Relaxed structures: InSn

The crystal structure of InSn was changed from C222 to NiAs type or CsCl type. The composition was held, and the atoms and the lattice relaxed within each structure's symmetry.

InSn (C222), unstable to distortion according to a learned potential, relaxed in PBEsol:
{"group": "C222", "cell": {"a": 3.133, "b": 8.082, "c": 16.841}, "sites": [["In", "2a", 0, 0, 0], ["In", "2d", 0, 0, 0.5], ["In", "4k", 0.25, 0.25, 0.8737], ["Sn", "4j", 0, 0.5, 0.2522], ["Sn", "4k", 0.25, 0.25, 0.375]]}

InSn (P63/mmc), relaxed in PBEsol:
{"group": "P6_3/mmc", "cell": {"a": 4.464, "c": 6.551}, "sites": [["In", "2a", 0, 0, 0], ["Sn", "2c", "1/3", "2/3", 0.25]]}

InSn (Pm-3m), relaxed in PBEsol:
{"group": "Pm-3m", "cell": {"a": 3.739}, "sites": [["In", "1a", 0, 0, 0], ["Sn", "1b", 0.5, 0.5, 0.5]]}
